Relaxed structures: HoRu2Sn2

In HoRu2Sn2, every Ru atom was replaced by Fe, Os or Pt. Each began in the structure of HoRu2Sn2, and the atoms and the lattice relaxed within its symmetry.

HoFe2Sn2 (I4/mmm), held on the lattice of HoRu2Sn2, spin-polarized, relaxed in PBEsol:
{"group": "I4/mmm", "cell": {"a": 4.47, "c": 10.564}, "sites": [["Fe", "4d", 0, 0.5, 0.25], ["Ho", "2a", 0, 0, 0], ["Sn", "4e", 0, 0, 0.3667]]}
